Relaxed structures: Cd2SSe

Films of Cd2SSe with (11-20) faces were cut to different thicknesses. Each has the bulk's composition, and bare surfaces. The in-plane lattice was held at the bulk's, and all atoms relaxed.

The (11-20) surface of Cd2SSe (P3m1), 4.3 Å film, relaxed in PBE (GPAW):
8
Lattice="6.9871 0 0 0 7.4106 0 0 0 15.1454" pbc="T T F"
Se 4.481 6.158 6.211
S 1.004 3.727 6.447
Cd 3.347 4.045 7.233
Cd 6.878 5.832 7.175
Cd 3.347 0.34 7.912
Cd 6.878 2.126 7.97
S 1.004 0.022 8.699
Se 4.481 2.453 8.935

The (11-20) surface of Cd2SSe (P3m1), 6.4 Å film, relaxed in PBE (GPAW):
12
Lattice="6.9871 0 0 0 7.4106 0 0 0 17.2907" pbc="T T F"
Se 4.399 6.371 6.288
S 0.918 3.583 6.456
Cd 3.297 4.106 6.876
Cd 6.832 5.767 6.928
Cd 0.235 2.433 8.645
Se 4.474 2.505 8.645
S 0.954 7.334 8.645
Cd 3.585 7.359 8.645
Cd 3.297 4.106 10.415
Cd 6.832 5.767 10.362
S 0.918 3.583 10.835
Se 4.399 6.371 11.003

The (11-20) surface of Cd2SSe (P3m1), 8.6 Å film, relaxed in PBE (GPAW):
16
Lattice="6.9871 0 0 0 7.4106 0 0 0 19.4361" pbc="T T F"
Se 4.396 6.308 6.209
S 0.905 3.64 6.477
Cd 3.277 4.112 7
Cd 6.788 5.789 7.052
Cd 3.521 7.391 8.456
Cd 0.168 2.429 8.562
Se 4.441 2.487 8.717
S 0.934 7.367 8.687
S 0.934 3.662 10.749
Se 4.441 6.192 10.719
Cd 0.168 6.134 10.874
Cd 3.521 3.686 10.98
Cd 3.277 0.407 12.436
Cd 6.788 2.084 12.384
S 0.905 7.346 12.959
Se 4.396 2.603 13.227
